Crystal record: Ag4Ni4Bi (I4/mmm)

This crystal was derived from Pd4Au4Bi (I4/mmm) by replacing Au by Cd, then replacing Pd by Ag, then replacing Cd by Ni.

We optimised the atoms and lattice with plane-wave r2SCAN in our DFT code, keeping the symmetry. For comparison we relaxed it with the hybrid HSE06 (our DFT code), PBEsol (our DFT code) and the machine-learned potential PET-OMat-S.

Computing times, on virtual CPUs of a shared AMD EPYC server
Method | k-points | One run
r2SCAN (our DFT code) | 8×8×8 | 2.2 min on 1 CPU
r2SCAN (VASP) | 8×8×8 | not given
PBEsol (our DFT code) | 8×8×8 | 83 s on 1 CPU
r2SCAN (our DFT code, second run) | 8×8×8 | 1.8 min on 2 CPUs
HSE12s (our DFT code) | 8×8×8 | 86 s on 16 CPUs
HSE06 (our DFT code) | 8×8×8 | 87 s on 16 CPUs
PET-OMat-S | n/a | under 1 s on 1 CPU
PBEsol+DMFT (w2dynamics) | 10×10×10 | not given
One run is the wall time to compute the 9-atom cell from scratch, at fixed geometry with those k-points, plus any analysis of its bands, orbitals and charges, which differs between methods. DMFT's k-points and times are for primitive cells, which can have fewer atoms, and one run covers its bands and all the iterations of its loop.

r2SCAN tends to overstate a metal's moments. HSE06 tends to make a metal's bands too wide and its moments too large, so a GGA is often nearer to measurement. The density of states is a broadened average over interpolated bands, and can be 20% or more from the value at the Fermi level itself. The spins were started parallel, and another order may lie lower.

Property | Method and value
Formation energy (eV/atom) | r2SCAN gives 0.311, PBEsol gives 0.258, PET-OMat-S gives 0.249
Spin moment per atom (μB) | r2SCAN gives 0.25, HSE06 gives 0.45, PBEsol gives 0.02
Volume per atom (Å³) | r2SCAN gives 15.51, PBEsol gives 14.90, PET-OMat-S gives 15.73
Bulk modulus (GPa) | PBEsol gives 133, PET-OMat-S gives 107
Density of states at E_F (states/eV per atom) | r2SCAN gives 0.64, HSE06 gives 0.26, PBEsol gives 0.98
Shear modulus (GPa) | PBEsol gives 38, PET-OMat-S gives 31
Debye temperature from elasticity (K) | PBEsol gives 256, PET-OMat-S gives 232
Highest phonon at Γ (cm⁻¹) | PBEsol gives 222, PET-OMat-S gives 221

It has no band gap in r2SCAN, and the states at the Fermi level are mainly Ni d. It has none in HSE12s or HSE06 either. Dynamical mean-field theory (PBEsol+DMFT in w2dynamics; U = 8.5 eV and J = 0.93 eV on Ni d) describes the paramagnet at 600 K. Such results depend on U and J. The paramagnet is a Fermi liquid. It has a mass enhancement of 2.6 and no large unscreened d moment.

At 0 K, PBEsol finds a vibration that is very soft or unstable. In r2SCAN it is unstable against its elements.

The crystal is tetragonal, I4/mmm (No. 139), with a = 8.223 Å, c = 4.130 Å. Its sites are Ag 8h (0.324, 0.324, 0); Ni 8i (0, 0.361, 0); Bi 2a (0, 0, 0).